Relaxed structures: NbWSi3C5

One point defect at a time was put into NbWSi3C5: C vacancy (site 3 of 5); Si vacancy (site 3 of 3); Cu interstitial. The perfect cell has 40 atoms. Its lattice was held, and the atoms relaxed.

A neutral C vacancy (site 3 of 5) in NbWSi3C5 (P3m1), 40-atom cell, relaxed in r2SCAN:
{"group": "P3m1", "cell": {"a": 6.283, "c": 13.537}, "sites": [["C", "1a", 0, 0, 0.7738], ["C", "1b", "1/3", "2/3", 0.5336], ["C", "1b", "1/3", "2/3", 0.9577], ["C", "1c", "2/3", "1/3", 0.3221], ["C", "3d", 0.0002, 0.5001, 0.7741], ["C", "3d", 0.1587, 0.3174, 0.3256], ["C", "3d", 0.3336, 0.1668, 0.9591], ["C", "3d", 0.3362, 0.1681, 0.5437], ["C", "3d", 0.5011, 0.0022, 0.1407], ["Nb", "1a", 0, 0, 0.6125], ["Nb", "3d", 0.0079, 0.5039, 0.6112], ["Si", "1a", 0, 0, 0.998], ["Si", "1b", "1/3", "2/3", 0.8147], ["Si", "1c", "2/3", "1/3", 0.1859], ["Si", "3d", 0.0016, 0.5008, 0.0005], ["Si", "3d", 0.1769, 0.3538, 0.1905], ["Si", "3d", 0.3335, 0.1668, 0.8144], ["W", "1b", "1/3", "2/3", 0.3884], ["W", "3d", 0.344, 0.172, 0.3972]]}

A neutral C vacancy (site 3 of 5) in NbWSi3C5 (P3m1), 40-atom cell, relaxed in PBEsol:
{"group": "P3m1", "cell": {"a": 6.26, "c": 13.517}, "sites": [["C", "1a", 0, 0, 0.7736], ["C", "1b", "1/3", "2/3", 0.5317], ["C", "1b", "1/3", "2/3", 0.9573], ["C", "1c", "2/3", "1/3", 0.322], ["C", "3d", 0.0002, 0.5001, 0.7737], ["C", "3d", 0.158, 0.3159, 0.3262], ["C", "3d", 0.3336, 0.1668, 0.9589], ["C", "3d", 0.3365, 0.1683, 0.5446], ["C", "3d", 0.501, 0.0019, 0.1406], ["Nb", "1a", 0, 0, 0.6136], ["Nb", "3d", 0.0102, 0.5051, 0.612], ["Si", "1a", 0, 0, 0.9974], ["Si", "1b", "1/3", "2/3", 0.8141], ["Si", "1c", "2/3", "1/3", 0.1853], ["Si", "3d", 0.0019, 0.5009, 0.0003], ["Si", "3d", 0.175, 0.35, 0.1901], ["Si", "3d", 0.3337, 0.1668, 0.814], ["W", "1b", "1/3", "2/3", 0.3871], ["W", "3d", 0.3449, 0.1725, 0.398]]}

A neutral Si vacancy (site 3 of 3) in NbWSi3C5 (P3m1), 40-atom cell, relaxed in r2SCAN:
{"group": "P3m1", "cell": {"a": 6.283, "c": 13.537}, "sites": [["C", "1a", 0, 0, 0.5423], ["C", "1a", 0, 0, 0.9515], ["C", "1b", "1/3", "2/3", 0.3385], ["C", "1c", "2/3", "1/3", 0.143], ["C", "1c", "2/3", "1/3", 0.7736], ["C", "3d", 0.1465, 0.2929, 0.1373], ["C", "3d", 0.1677, 0.3354, 0.7714], ["C", "3d", 0.3313, 0.1656, 0.3277], ["C", "3d", 0.5, 0, 0.9577], ["C", "3d", 0.502, 0.004, 0.5408], ["Nb", "1c", "2/3", "1/3", 0.6139], ["Nb", "3d", 0.1679, 0.3359, 0.6127], ["Si", "1a", 0, 0, 0.8126], ["Si", "1c", "2/3", "1/3", 0.002], ["Si", "3d", 0.166, 0.332, 0.0006], ["Si", "3d", 0.3361, 0.168, 0.1878], ["Si", "3d", 0.5001, 0.0002, 0.816], ["W", "1a", 0, 0, 0.3966], ["W", "3d", 0.0016, 0.5008, 0.3944]]}

A neutral Si vacancy (site 3 of 3) in NbWSi3C5 (P3m1), 40-atom cell, relaxed in PBEsol:
{"group": "P3m1", "cell": {"a": 6.26, "c": 13.517}, "sites": [["C", "1a", 0, 0, 0.3371], ["C", "1b", "1/3", "2/3", 0.1431], ["C", "1b", "1/3", "2/3", 0.7729], ["C", "1c", "2/3", "1/3", 0.5431], ["C", "1c", "2/3", "1/3", 0.9514], ["C", "3d", 0.1667, 0.3335, 0.9575], ["C", "3d", 0.1682, 0.3365, 0.5408], ["C", "3d", 0.3311, 0.1656, 0.7712], ["C", "3d", 0.3722, 0.1861, 0.1374], ["C", "3d", 0.5014, 0.0029, 0.3281], ["Nb", "1b", "1/3", "2/3", 0.6138], ["Nb", "3d", 0.3305, 0.1653, 0.6136], ["Si", "1b", "1/3", "2/3", 0.0018], ["Si", "1c", "2/3", "1/3", 0.8119], ["Si", "3d", 0.0032, 0.5016, 0.1881], ["Si", "3d", 0.1669, 0.3338, 0.8155], ["Si", "3d", 0.3346, 0.1673, 0.0003], ["W", "1c", "2/3", "1/3", 0.3974], ["W", "3d", 0.1659, 0.3319, 0.3947]]}

A neutral Cu interstitial in NbWSi3C5 (P3m1), 40-atom cell, relaxed in r2SCAN (doubtful: the cells may differ in a second way, such as a distortion that only some of them made, so their differences needn't come from the stated change):
41
Lattice="6.2832 0 0 -3.1416 5.4414 0 0 0 13.5369" pbc="T T T"
Si 2.989 1.776 0.041
C -0.153 1.825 1.91
C 2.988 1.839 1.932
C -1.726 4.551 1.893
C 1.42 4.551 1.893
Si 1.422 0.922 2.521
Si 4.555 0.922 2.522
Si -0.153 3.661 2.513
Si 2.988 3.673 2.56
C 1.43 0.925 4.4
C 4.547 0.926 4.4
C -0.153 3.815 4.386
C 2.988 3.797 4.413
W 1.478 2.74 5.447
W 2.989 0.049 5.456
W 4.497 2.738 5.45
W -0.152 0.316 5.598
C -0.155 2.453 6.856
C 2.988 2.717 7.037
C 2.986 0.079 7.667
C 6.131 0.114 7.776
Nb -1.777 4.198 7.766
Nb 1.469 4.201 7.759
Nb 1.412 1.458 8.27
Nb 4.561 1.455 8.273
Cu -0.15 3.428 9.514
C 2.989 1.712 10.305
C -0.153 1.664 10.394
C -1.718 4.442 10.402
C 1.412 4.442 10.405
Si 2.989 5.32 10.942
Si 1.485 2.629 11.043
Si 4.493 2.629 11.043
Si -0.153 5.398 11.03
C 1.426 2.667 12.936
C 4.551 2.667 12.936
C -0.153 5.408 12.933
C 2.989 5.391 12.885
Si -0.153 1.762 13.534
Si -1.73 4.505 13.532
Si 1.424 4.505 13.532

A neutral Cu interstitial in NbWSi3C5 (P3m1), 40-atom cell, relaxed in PBEsol (doubtful: the cells may differ in a second way, such as a distortion that only some of them made, so their differences needn't come from the stated change):
41
Lattice="6.2599 0 0 -3.13 5.4212 0 0 0 13.517" pbc="T T T"
Si 2.977 1.763 0.039
C -0.153 1.817 1.906
C 2.977 1.83 1.932
C -1.72 4.528 1.893
C 1.415 4.528 1.893
Si 1.415 0.914 2.521
Si 4.54 0.914 2.521
Si -0.153 3.642 2.526
Si 2.977 3.654 2.569
C 1.421 0.919 4.399
C 4.533 0.919 4.399
C -0.152 3.805 4.407
C 2.977 3.806 4.432
W 2.977 0.091 5.489
W 1.449 2.729 5.456
W 4.504 2.729 5.457
W -0.152 0.281 5.584
C -0.153 2.477 6.878
C 2.977 2.721 7.033
C 2.976 0.092 7.673
C 6.107 0.139 7.767
Nb -1.78 4.195 7.769
Nb 1.474 4.196 7.767
Nb 1.421 1.462 8.264
Nb 4.532 1.461 8.265
Cu -0.152 3.408 9.494
C 2.978 1.701 10.249
C -0.152 1.647 10.35
C -1.713 4.418 10.351
C 1.408 4.419 10.352
Si 2.978 5.291 10.908
Si 1.481 2.61 11.014
Si 4.474 2.611 11.013
Si -0.153 5.373 10.995
C 1.421 2.651 12.906
C 4.534 2.651 12.906
C -0.153 5.382 12.902
C 2.977 5.363 12.853
Si -0.153 1.748 13.509
Si -1.725 4.481 13.508
Si 1.419 4.481 13.508
